Relaxed structures: K4Ta3NbO12

One point defect at a time was put into K4Ta3NbO12: O vacancy (next to 2 Ta); O interstitial. The perfect cell has 40 atoms. Its lattice was held, and the atoms relaxed.

K4Ta3NbO12 (Im-3m), relaxed in r2SCAN:
{"group": "Im-3m", "cell": {"a": 7.983}, "sites": [["K", "8c", 0.25, 0.25, 0.25], ["Nb", "2a", 0, 0, 0], ["O", "12d", 0, 0.25, 0.5], ["O", "12e", 0, 0, 0.2502], ["Ta", "6b", 0, 0, 0.5]]}

A neutral O vacancy (next to 2 Ta) in K4Ta3NbO12 (Im-3m), 40-atom cell, spin-polarized, relaxed in r2SCAN:
{"group": "P-4m2", "cell": {"a": 7.983, "c": 7.983}, "sites": [["K", "4h", 0.2464, 0.2464, 0], ["K", "4i", 0.2467, 0.2467, 0.5], ["Nb", "2g", 0, 0.5, 0.2475], ["O", "1a", 0, 0, 0], ["O", "1c", 0.5, 0.5, 0.5], ["O", "1d", 0, 0, 0.5], ["O", "2g", 0, 0.5, 0.5009], ["O", "2g", 0, 0.5, 0.9994], ["O", "4j", 0, 0.2501, 0.2503], ["O", "4j", 0, 0.2506, 0.7497], ["O", "4k", 0.2534, 0.5, 0.7566], ["O", "4k", 0.2545, 0.5, 0.2427], ["Ta", "2e", 0, 0, 0.2501], ["Ta", "2f", 0.5, 0.5, 0.2583], ["Ta", "2g", 0, 0.5, 0.7504]]}

A neutral O vacancy (next to 2 Ta) in K4Ta3NbO12 (Im-3m), 40-atom cell, spin-polarized, relaxed in PBEsol:
{"group": "P-4m2", "cell": {"a": 7.971, "c": 7.971}, "sites": [["K", "4h", 0.2458, 0.2458, 0], ["K", "4i", 0.2459, 0.2459, 0.5], ["Nb", "2g", 0, 0.5, 0.2476], ["O", "1a", 0, 0, 0], ["O", "1c", 0.5, 0.5, 0.5], ["O", "1d", 0, 0, 0.5], ["O", "2g", 0, 0.5, 0.5005], ["O", "2g", 0, 0.5, 0.9995], ["O", "4j", 0, 0.2503, 0.2502], ["O", "4j", 0, 0.2506, 0.7496], ["O", "4k", 0.2536, 0.5, 0.7571], ["O", "4k", 0.2545, 0.5, 0.2419], ["Ta", "2e", 0, 0, 0.2501], ["Ta", "2f", 0.5, 0.5, 0.2592], ["Ta", "2g", 0, 0.5, 0.7505]]}

A neutral O interstitial in K4Ta3NbO12 (Im-3m), 40-atom cell, relaxed in r2SCAN:
41
Lattice="0 7.9834 0 7.9834 0 0 0 0 -7.9834" pbc="T T T"
K 1.977 1.872 -6.086
K 1.979 6.031 -6.086
K 5.979 1.939 -6.003
O 0.029 3.979 -5.984
O 3.966 3.952 -5.983
K 5.968 5.959 -5.996
O 0.004 7.952 -6.008
O 3.998 7.966 -6.008
Ta 7.942 0.011 -3.999
O 7.826 1.933 -3.999
O 4.135 1.955 -3.999
O 1.89 3.249 -3.999
Nb 4.023 3.872 -3.999
O 5.989 3.961 -3.999
Ta 7.931 4.012 -3.999
O 2.11 4.674 -3.999
O 4.139 6.003 -3.999
O 7.853 5.97 -3.999
Ta 3.994 7.886 -3.999
O 1.997 7.957 -3.999
O 5.989 7.952 -3.999
K 5.979 1.939 -1.995
O 0.029 3.979 -2.014
O 3.966 3.952 -2.015
K 5.968 5.959 -2.001
O 0.004 7.952 -1.989
O 3.998 7.966 -1.989
K 1.977 1.872 -1.912
K 1.979 6.031 -1.912
O 0 1.987 -0.007
O 4.003 1.979 -0.007
Ta 3.96 3.944 -0.007
Ta 7.958 3.912 -0.007
O 2.001 3.973 -0.007
O 5.992 3.971 -0.007
O 4.006 5.957 -0.007
O 7.98 5.962 -0.007
Ta 3.951 7.937 -0.007
Nb 7.917 7.895 -0.007
O 2.012 7.957 -0.007
O 5.994 7.962 -0.007

A neutral O interstitial in K4Ta3NbO12 (Im-3m), 40-atom cell, relaxed in PBEsol:
41
Lattice="0 7.9712 0 7.9712 0 0 0 0 -7.9712" pbc="T T T"
K 1.976 1.869 -6.079
K 1.977 6.024 -6.078
K 5.97 1.935 -5.99
O 3.955 3.946 -5.971
O 0.032 3.97 -5.974
K 5.962 5.953 -5.985
O 0.004 7.941 -6.001
O 3.988 7.951 -5.998
O 4.133 1.947 -3.993
O 7.812 1.936 -3.993
O 1.913 3.237 -3.993
Nb 4.014 3.882 -3.993
O 5.977 3.957 -3.993
Ta 7.921 3.987 -3.993
O 2.078 4.665 -3.993
O 4.128 5.985 -3.993
O 7.837 5.967 -3.993
O 1.991 7.947 -3.993
Ta 3.993 7.887 -3.993
O 5.978 7.939 -3.993
Ta 7.936 7.967 -3.993
K 5.97 1.935 -1.995
O 3.955 3.946 -2.014
O 0.032 3.97 -2.011
K 5.962 5.953 -2.001
O 0.004 7.941 -1.985
O 3.988 7.951 -1.987
K 1.976 1.869 -1.906
K 1.977 6.024 -1.907
O 3.994 1.972 -0.007
O 7.969 1.976 -0.007
Ta 3.963 3.942 -0.007
Ta 7.954 3.922 -0.007
O 1.994 3.963 -0.007
O 5.979 3.962 -0.007
O 3.997 5.944 -0.007
O 7.967 5.948 -0.007
O 2 7.943 -0.007
Ta 3.954 7.929 -0.007
O 5.981 7.947 -0.007
Nb 7.915 7.901 -0.007
